BaInSb (P3m1)

The starting structure is a calculated one from the Alexandria database (agm002088824).

Method
We optimised the atoms and lattice with plane-wave r2SCAN in VASP, keeping the symmetry. We then ran the hybrid HSE06 (VASP) on the result.

Computing times, on virtual CPUs of a shared Intel Xeon server
Method | k-points | One run
r2SCAN (VASP) | 7×7×6 | 2.8 min on 1 CPU
rSCAN (VASP) | 7×7×6 | 2 min on 1 CPU
r2SCAN0 (VASP) | 4×4×3 | 2.9 min on 1 CPU
HSE06 (VASP) | 4×4×3 | 3.8 min on 1 CPU
RPA@r2SCAN (VASP) | n/a | 62 min on 8 CPUs
One run is the wall time to compute the 3-atom cell from scratch, at fixed geometry with those k-points, plus any analysis of its bands, orbitals and charges, which differs between methods. Semilocal runs correct the energies, forces and stresses of HSE06 (VASP) for a coarse k-mesh, and a single run's time leaves them out. The RPA's time for a cell covers about twenty starts of its program, on the primitive cell and several k-meshes, which count as one run.

Spin-orbit coupling is left out of the gap, though the crystal holds Sb. A mobility here is the drift mobility that phonons alone allow, with no impurities, defects or alloy disorder; a Hall mobility can be 0.6 to 2 times that. It is from the Boltzmann equation at the r2SCAN geometry, with bands fitted to a separate HSE06 run and spin–orbit coupling added. The phonons and couplings are PBEsol's, as the program for them takes no meta-GGA. The phonons are adjusted to match the speeds of sound and zone-centre vibrations of r2SCAN (VASP), and PBEsol's permittivity is lowered by a rule tuned to measured ones. In tests with r2SCAN the mobility was 0.7 to 1.2 times the highest measured one for the purest crystals (Si, Ge, GaAs and InP). Across 33 crystals this ratio was typically 1.3, as it was with PBEsol, and between 0.8 and 5 in four cases out of five. A change of under about 10% can be numerical. For electrons, two kinds of valley lie so close in energy that HSE06's usual error could change the mobility greatly. The HSE06 k-mesh is coarse, which can put its gap about 0.05 eV off.

Properties
Property | r2SCAN | HSE06
Band gap (eV) | 0.61 | 0.66
Formation energy (eV/atom) | −0.851 | n/a
Volume per atom (Å³) | 36.58 | n/a
Electron mobility at 300 K (mean over directions), in cm²/(V s) | 87.7 | n/a

In r2SCAN the gap is indirect; the valence edge is mainly Sb p and In s. r2SCAN0 typically makes a semiconductor's gap 0.7 eV too wide. The hybrid r2SCAN0 in the program VASP disagrees on the band gap, giving 1.30 eV. LDA in the program VASP disagrees on the volume per atom, giving 33.55 Å³.

Stability
At 0 K, r2SCAN finds no imaginary vibration at the zone centre. The RPA's numerical error is about 5 meV per atom in a crystal with a clear gap and 15 in one without, or at times three times that, so it doesn't resolve smaller differences. In RPA@r2SCAN (VASP), at the r2SCAN geometry, this crystal's formation energy from the elements is −0.776 eV/atom.

Structure
The crystal is trigonal (P3m1). Its primitive cell in extended XYZ format, in Å:
3
Lattice="4.7851 0 0 -2.3925 4.144 0 0 0 5.5343" pbc="T T T"
In 0 2.763 2.166
Sb 2.393 1.381 3.361
Ba 0 0 0.012